Relaxed structures: In2GaSb3

In In2GaSb3, every Sb atom was replaced by P or As. Each began in the structure of In2GaSb3, and the atoms and the lattice relaxed within its symmetry.

In2GaAs3 (Imm2), held on the lattice of In2GaSb3, relaxed in PBE (VASP):
{"group": "Imm2", "cell": {"a": 4.592, "b": 13.774, "c": 6.497}, "sites": [["As", "2a", 0, 0, 0.2714], ["As", "4d", 0, 0.3399, 0.2386], ["Ga", "2b", 0, 0.5, 0.0053], ["In", "4d", 0, 0.1638, 0.998]]}
